Computed properties of KLu2FeSe6 (R-3)

KLu2FeSe6 was built from LiLa2FeO6 (R-3) by replacing Li by K, then replacing La by Lu, then replacing O by Se.

Method
Our DFT code relaxed the cell in r2SCAN, with our DFT code's soft PAW datasets, plane waves to 500 eV, Gaussian smearing of 0.1 eV. A copy was also relaxed with the hybrid HSE06 (our DFT code).

Computing times, on virtual CPUs of a shared Intel Xeon server
Method | k-points | One run
r2SCAN (our DFT code) | 6×6×6 | 2.9 min on 4 CPUs
r2SCAN+rVV10 (our DFT code) | 6×6×6 | 2.2 min on 4 CPUs
HSE06 (our DFT code) | 6×6×6 | 4.5 min on 16 CPUs
HISS (our DFT code) | 6×6×6 | 4.1 min on 16 CPUs
One run is the wall time to compute the 10-atom cell from scratch, at fixed geometry with those k-points, plus any analysis of its bands, orbitals and charges, which differs between methods.

A machine-learned potential finds that this structure, once disturbed, distorts and gains at least 33 meV per atom. r2SCAN tends to overstate a metal's moments. HSE06 tends to make a metal's bands too wide and its moments too large, so a GGA is often nearer to measurement. The density of states is a broadened average over interpolated bands, and can be 20% or more from the value at the Fermi level itself. Bulk KLu2FeSe6 was computed with parallel spins. At its relaxed geometry under PBEsol, the lower of two antiparallel starts ends within 15 meV per magnetic atom, so the true order is left open. That test may not hold for r2SCAN, which finds much larger moments.

Structure
data_KLu2FeSe6
_symmetry_space_group_name_H-M 'R-3'
_symmetry_Int_Tables_number 148
_cell_length_a 7.461
_cell_length_b 7.461
_cell_length_c 17.573
_cell_angle_alpha 90
_cell_angle_beta 90
_cell_angle_gamma 120
loop_
_atom_site_label
_atom_site_fract_x
_atom_site_fract_y
_atom_site_fract_z
K1 0 0 0
Se1 0.076 0.3664 0.2471
Fe1 0 0 0.5
Lu1 0 0 0.316

Stability
At 0 K, r2SCAN finds it unstable, with imaginary vibration at the zone centre (down to 50i cm⁻¹), though PBEsol in our DFT code finds no imaginary vibration at the zone centre.

Properties
Method | Formation energy (eV/atom) | Spin moment per atom (μB) | Volume per atom (Å³) | Density of states at E_F (states/eV per atom)
r2SCAN | −1.133 | 0.33 | 28.24 | 0.59
HSE06 | −1.097 | 0.31 | 29.25 | 0.25

It has no band gap in r2SCAN. It has none in HSE06 either. The hybrid HISS in our DFT code disagrees on the spin moment per atom, giving 0.10 μB. PBEsol in our DFT code disagrees on the volume per atom, giving 26.02 Å³. Local-orbital PBEsol in the program CP2K has no result, as it failed a test of convergence. PBEsol+DMFT in the program w2dynamics has no result, as it moved more charge than its fixed density allows.